Trigonal CaZnAsI from first principles

CaZnAsI was derived from CdZnAsI (P3m1; itself made from ZnTe by substitution) by replacing Cd by Ca.

How was it computed?
The geometry is from PBE+D3(BJ) (VASP, 450 eV cutoff) under symmetry constraints. Single-point runs followed with the hybrid HSE06 (VASP). Values from the machine-learned potential PET-MAD-S 1.6+D3(BJ) follow a separate relaxation.

Computing times, on virtual CPUs of a shared server
Method | k-points | One run
PBE+D3(BJ) (VASP) | 8×8×4 | not given
r2SCAN+D3(BJ) (GPAW) | 8×8×4 | 3 min on 2 CPUs
HSE06 (VASP) | 4×4×2 | not given
PET-MAD-S 1.6+D3(BJ) | n/a | under 1 s on 1 CPU
One run is the wall time to compute the 4-atom cell from scratch, at fixed geometry with those k-points, plus any analysis of its bands, orbitals and charges, which differs between methods.

A machine-learned potential finds that this structure, once disturbed, distorts and gains at least 220 meV per atom. Spin-orbit coupling is left out of the properties listed below, though the crystal holds I. The formation energy's elemental references include the I2 molecule.

Where are the atoms?
The crystal is trigonal (P3m1). Its primitive cell in extended XYZ format, in Å:
4
Lattice="4.2632 0 0 -2.1316 3.692 0 0 0 7.9636" pbc="T T T"
Zn 0 2.461 7.17
As 2.132 1.231 7.366
Ca 2.132 1.231 4.583
I 0 2.461 2.781

Ca has 1 As at 2.78 and 3 I at 3.05 Å; Zn has 3 As at 2.47 Å.

What does the calculation predict?
Property | Method and value
Band gap (eV) | PBE+D3(BJ) gives 0.00, HSE06 gives 0.53
Formation energy (eV/atom) | PBE+D3(BJ) gives −0.740, PET-MAD-S 1.6+D3(BJ) gives −0.893
Volume per atom (Å³) | PBE+D3(BJ) gives 31.34, PET-MAD-S 1.6+D3(BJ) gives 31.25
Highest TO phonon at Γ (cm⁻¹) | PBE+D3(BJ) gives 273, PET-MAD-S 1.6+D3(BJ) gives 280

It has no band gap in PBE+D3(BJ).

What is known of its stability?
At 0 K, PBE+D3(BJ) finds it unstable, with imaginary vibration at the zone centre (down to 28i cm⁻¹).